LaYRuCu (F-43m)

The starting structure is a calculated one from the Alexandria database (agm001308027).

How was it computed?
Structure relaxed by r2SCAN in our DFT code. Also run on that structure: the hybrid HSE06 (our DFT code) and the hybrid HSEsol+SOC (our DFT code). Relaxed separately: PBEsol (our DFT code).

Computing times, on virtual CPUs of a shared AMD EPYC server
Method | k-points | One run
r2SCAN (our DFT code) | 9×9×9 | 28 s on 1 CPU
r2SCAN (VASP) | 9×9×9 | not given
PBEsol (our DFT code) | 9×9×9 | 19 s on 1 CPU
r2SCAN+SOC (our DFT code) | 9×9×9 | 56 s on 1 CPU
HSE06 (our DFT code) | 9×9×9 | 51 s on 6 CPUs
HSEsol+SOC (our DFT code) | 9×9×9 | 1.7 min on 16 CPUs
One run is the wall time to compute the 4-atom cell from scratch, at fixed geometry with those k-points, plus any analysis of its bands, orbitals and charges, which differs between methods.

The Fermi velocity is from interpolated bands, which at times puts it 10 to 20% too low. HSE06 tends to make a metal's bands too wide and its moments too large, so a GGA is often nearer to measurement. HSEsol+SOC tends to make a metal's bands too wide and its moments too large, so a GGA is often nearer to measurement. HSEsol is HSE06's screened hybrid on PBEsol in place of PBE. The density of states is a broadened average over interpolated bands, and can be 20% or more from the value at the Fermi level itself.

Where are the atoms?
data_LaYRuCu
_symmetry_space_group_name_H-M 'F-43m'
_symmetry_Int_Tables_number 216
_cell_length_a 7.015
_cell_length_b 7.015
_cell_length_c 7.015
_cell_angle_alpha 90
_cell_angle_beta 90
_cell_angle_gamma 90
loop_
_atom_site_label
_atom_site_fract_x
_atom_site_fract_y
_atom_site_fract_z
Cu1 0.25 0.25 0.75
Y1 0 0 0.5
Ru1 0.25 0.25 0.25
La1 0 0 0

What is known of its stability?
At 0 K, PBEsol finds no imaginary vibration at the zone centre.

What does the calculation predict?
Property | Method and value
Formation energy (eV/atom) | r2SCAN gives −0.213, PBEsol gives −0.165
Volume per atom (Å³) | r2SCAN gives 21.58, PBEsol gives 20.78
Bulk modulus (GPa) | PBEsol gives 91
Density of states at E_F (states/eV per atom) | r2SCAN gives 0.64, HSE06 gives 0.54, PBEsol gives 0.67, HSEsol+SOC gives 0.54
Shear modulus (GPa) | PBEsol gives 25
Debye temperature from elasticity (K) | PBEsol gives 217
Highest phonon at Γ (cm⁻¹) | PBEsol gives 154
Mean Fermi velocity (10⁵ m/s) | r2SCAN gives 4.9, HSE06 gives 5.6, PBEsol gives 4.6, HSEsol+SOC gives 5.6

It has no band gap in r2SCAN. It has none in HSE06 or HSEsol+SOC either.